SnMoSe3Te (Pm)

The starting structure is that of MoSe2 (R3m), with 1/2 of the Mo replaced by Sn and 1/4 of the Se replaced by Te in one ordered arrangement.

Structure relaxed by r2SCAN+rVV10 in the program VASP. Also run on that structure: the hybrid HSE06 (VASP), the hybrid HSE12s (VASP) and LDA (GPAW).

Computing times, on virtual CPUs of a shared Intel Xeon server
Method | k-points | One run
r2SCAN+rVV10 (VASP) | 6×10×6 | not given
LDA (GPAW) | 6×10×6 | 4 min on 4 CPUs
MVS (VASP) | 6×10×6 | not given
r2SCAN (VASP) | 6×10×6 | not given
HSE06 (VASP) | 6×10×6 | not given
HSE12s (VASP) | 6×10×6 | not given
One run is the wall time to compute the 6-atom cell from scratch, at fixed geometry with those k-points, plus any analysis of its bands, orbitals and charges, which differs between methods. HSE06 (VASP) takes its exact exchange from every second k-point along each axis.

HSE06 tends to make a metal's bands too wide and its moments too large, so a GGA is often nearer to measurement. HSE12s tends to make a metal's bands too wide and its moments too large, so a GGA is often nearer to measurement. HSE12s is a refit of the screened hybrid HSE06, with more exact exchange of half the range. The density of states is a broadened average over interpolated bands, and can be 20% or more from the value at the Fermi level itself.

The crystal is monoclinic (Pm). Its primitive cell in extended XYZ format, in Å:
6
Lattice="6.7321 0 -0.0079 0 3.5507 0 -2.217 0 6.2621" pbc="T T T"
Se 2.463 0 1.593
Se 0.284 0 4.538
Se 3.2 1.775 4.693
Mo 2.17 0 6.227
Sn -1.093 1.775 6.196
Te 5.427 1.775 1.789

Property | Method and value
Formation energy (eV/atom) | r2SCAN+rVV10 gives −0.227
Volume per atom (Å³) | r2SCAN+rVV10 gives 24.94
Density of states at E_F (states/eV per atom) | r2SCAN+rVV10 gives 0.51, HSE06 gives 0.28, HSE12s gives 0.30, LDA gives 0.58

It has no band gap in r2SCAN+rVV10, and the states at the Fermi level are mainly Mo d and Se p. It has none in HSE06 or HSE12s either.